Monoclinic BaO4 from first principles

This crystal was modelled from CaO4 (P2/m) by replacing Ca by Ba.

Method
We optimised the atoms and lattice with plane-wave rVV10 in our DFT code, keeping the symmetry. For comparison we relaxed it with r2SCAN+D3(BJ) (our DFT code) and SCAN+rVV10 (VASP).

Computing times, on virtual CPUs of a shared AMD EPYC server
Method | k-points | One run
rVV10 (our DFT code) | 12×12×7 | 48 s on 1 CPU
r2SCAN+D3(BJ) (our DFT code) | 12×12×7 | 41 s on 1 CPU
SCAN+rVV10 (VASP) | 12×12×7 | not given
HSE06+D3(BJ) (VASP) | 10×10×6 | not given
One run is the wall time to compute the 5-atom cell from scratch, at fixed geometry with those k-points, plus any analysis of its bands, orbitals and charges, which differs between methods. HSE06+D3(BJ) (VASP) takes its exact exchange from every second k-point along each axis.

The cell's proportions changed by 109% as it relaxed. A machine-learned potential finds that this structure, once disturbed, distorts and gains at least 5 meV per atom. SCAN+rVV10 is the meta-GGA SCAN with nonlocal correlation for dispersion forces. The density of states is a broadened average over interpolated bands, and can be 20% or more from the value at the Fermi level itself. The geometry comes from the rVV10 functional, which tends to make lattice constants too large, by up to about 3%.

Structure
The crystal is monoclinic (P2/m). Its primitive cell in POSCAR format:
BaO4
1.0
3.7667 0 0.9829
0 4.2865 0
1.4737 0 5.2438
O Ba
4 1
Direct
0.1978 0 0.4359
0.8022 0 0.5641
0.6443 0.5 0.8573
0.3557 0.5 0.1427
0 0 0

Stability
At 0 K, rVV10 finds a vibration that is very soft or unstable.

Properties
Property | Method and value
Formation energy (eV/atom) | rVV10 gives −1.176, r2SCAN+D3(BJ) gives −1.063, SCAN+rVV10 gives −1.138
Volume per atom (Å³) | rVV10 gives 15.69, r2SCAN+D3(BJ) gives 15.24, SCAN+rVV10 gives 15.04
Density of states at E_F (states/eV per atom) | rVV10 gives 0.80, r2SCAN+D3(BJ) gives 0.67, SCAN+rVV10 gives 0.65
Highest phonon at Γ (cm⁻¹) | rVV10 gives 1127, r2SCAN+D3(BJ) gives 1213

It has no band gap in rVV10, and the states at the Fermi level are mainly O p. The hybrid HSE06+D3(BJ) in our DFT code has no result, as it relaxes the parent to another structure.